Relaxed structures: YSc4

One point defect at a time was put into YSc4: Sc vacancy (next to 12 Sc); Y-on-Sc antisite (next to 12 Sc); Y vacancy. The perfect cell has 25 atoms. Its lattice was held, and the atoms relaxed.

A neutral Sc vacancy (next to 12 Sc) in YSc4 (I4/mmm), 25-atom cell, relaxed in r2SCAN:
{"group": "I4", "cell": {"a": 7.56, "c": 23.27}, "sites": [["Sc", "2a", 0, 0, 0.2062], ["Sc", "2a", 0, 0, 0.8017], ["Sc", "2a", 0, 0, 0.9932], ["Sc", "8c", 0.0854, 0.7078, 0.8978], ["Sc", "8c", 0.0989, 0.7004, 0.3047], ["Sc", "8c", 0.0991, 0.6988, 0.4907], ["Sc", "8c", 0.1035, 0.6972, 0.7089], ["Y", "2a", 0, 0, 0.6016], ["Y", "8c", 0.1031, 0.698, 0.0977]]}

A neutral Sc vacancy (next to 12 Sc) in YSc4 (I4/mmm), 25-atom cell, relaxed in PBEsol:
{"group": "I4", "cell": {"a": 7.361, "c": 23.048}, "sites": [["Sc", "2a", 0, 0, 0.005], ["Sc", "2a", 0, 0, 0.6019], ["Sc", "2a", 0, 0, 0.794], ["Sc", "8c", 0.0916, 0.706, 0.698], ["Sc", "8c", 0.0992, 0.6968, 0.2933], ["Sc", "8c", 0.0994, 0.6978, 0.1029], ["Sc", "8c", 0.1017, 0.6983, 0.5073], ["Y", "2a", 0, 0, 0.4016], ["Y", "8c", 0.1012, 0.6988, 0.8983]]}

A neutral Y-on-Sc antisite (next to 12 Sc) in YSc4 (I4/mmm), 25-atom cell, relaxed in r2SCAN:
{"group": "I4", "cell": {"a": 7.56, "c": 23.27}, "sites": [["Sc", "2a", 0, 0, 0.2066], ["Sc", "2a", 0, 0, 0.801], ["Sc", "2a", 0, 0, 0.9943], ["Sc", "8c", 0.0955, 0.7014, 0.8982], ["Sc", "8c", 0.1004, 0.7002, 0.7061], ["Sc", "8c", 0.1017, 0.6969, 0.3004], ["Sc", "8c", 0.1019, 0.6965, 0.495], ["Y", "2a", 0, 0, 0.3984], ["Y", "2a", 0, 0, 0.5996], ["Y", "8c", 0.1, 0.7, 0.1004]]}

A neutral Y-on-Sc antisite (next to 12 Sc) in YSc4 (I4/mmm), 25-atom cell, relaxed in PBEsol:
{"group": "I4", "cell": {"a": 7.361, "c": 23.048}, "sites": [["Sc", "2a", 0, 0, 0.0056], ["Sc", "2a", 0, 0, 0.601], ["Sc", "2a", 0, 0, 0.795], ["Sc", "8c", 0.0962, 0.7015, 0.6983], ["Sc", "8c", 0.1002, 0.7002, 0.5052], ["Sc", "8c", 0.1013, 0.6973, 0.1005], ["Sc", "8c", 0.1016, 0.697, 0.2956], ["Y", "2a", 0, 0, 0.1984], ["Y", "2a", 0, 0, 0.3999], ["Y", "8c", 0.0998, 0.7001, 0.9004]]}

A neutral Y vacancy in YSc4 (I4/mmm), 25-atom cell, relaxed in r2SCAN:
{"group": "I4/m", "cell": {"a": 7.56, "c": 23.27}, "sites": [["Sc", "4e", 0, 0, 0.2029], ["Sc", "4e", 0, 0, 0.3983], ["Sc", "16i", 0.1002, 0.6894, 0.1109], ["Sc", "16i", 0.1012, 0.701, 0.298], ["Y", "8h", 0.1364, 0.6865, 0.5]]}

A neutral Y vacancy in YSc4 (I4/mmm), 25-atom cell, relaxed in PBEsol:
{"group": "I4/m", "cell": {"a": 7.361, "c": 23.048}, "sites": [["Sc", "4e", 0, 0, 0.2026], ["Sc", "4e", 0, 0, 0.3977], ["Sc", "16i", 0.0999, 0.6911, 0.109], ["Sc", "16i", 0.1008, 0.7006, 0.2986], ["Y", "8h", 0.132, 0.6899, 0.5]]}
